Computed properties of Hf2NbTi5Si8 (Pmm2)

The starting structure is that of TiSi (Pmm2), with 1/8 of the Ti replaced by Nb and 1/4 of the Ti replaced by Hf in one ordered arrangement.

How was it computed?
We optimised the atoms and lattice with plane-wave r2SCAN in our DFT code, keeping the symmetry. For comparison we relaxed it with PBEsol (our DFT code) and the machine-learned potential MACE-MPA-0.

Computing times, on virtual CPUs of a shared Intel Xeon (Granite Rapids) server
Method | k-points | One run
r2SCAN (our DFT code) | 9×5×4 | 2.1 min on 4 CPUs
r2SCAN (VASP) | 9×5×4 | not given
PBEsol (our DFT code) | 9×5×4 | 4.9 min on 1 CPU
r2SCAN+SOC (our DFT code) | 9×5×4 | 16 min on 4 CPUs
MACE-MPA-0 | n/a | under 1 s on 1 CPU
One run is the wall time to compute the 16-atom cell from scratch, at fixed geometry with those k-points, plus any analysis of its bands, orbitals and charges, which differs between methods.

The density of states is a broadened average over interpolated bands, and can be 20% or more from the value at the Fermi level itself. The k-mesh alone can make changes of about 3% in the density of states, so its trend here is hardly resolved.

Where are the atoms?
data_Hf2NbTi5Si8
_symmetry_space_group_name_H-M 'Pmm2'
_symmetry_Int_Tables_number 25
_cell_length_a 3.633
_cell_length_b 7.466
_cell_length_c 9.201
_cell_angle_alpha 90
_cell_angle_beta 90
_cell_angle_gamma 90
loop_
_atom_site_label
_atom_site_fract_x
_atom_site_fract_y
_atom_site_fract_z
Si1 0 0.2559 0.2809
Si2 0.5 0.2484 0.0202
Si3 0 0.2601 0.8121
Si4 0.5 0.241 0.4927
Ti1 0 0.5 0.0477
Ti2 0.5 0.5 0.2831
Ti3 0 0 0.0129
Ti4 0.5 0.5 0.8081
Ti5 0 0 0.493
Nb1 0.5 0 0.2491
Hf1 0 0.5 0.5497
Hf2 0.5 0 0.7508

What does the calculation predict?
Property | Method and value
Formation energy (eV/atom) | r2SCAN gives −0.485, PBEsol gives −0.562, MACE-MPA-0 gives −0.486
Volume per atom (Å³) | r2SCAN gives 15.60, PBEsol gives 15.25, MACE-MPA-0 gives 15.60
Density of states within 0.4 eV of E_F (states/eV per atom) | r2SCAN gives 0.52, PBEsol gives 0.58

It has no band gap in r2SCAN.

What is known of its stability?
At 0 K, MACE-MPA-0 finds it unstable, with imaginary vibration at the zone centre (down to 64i cm⁻¹).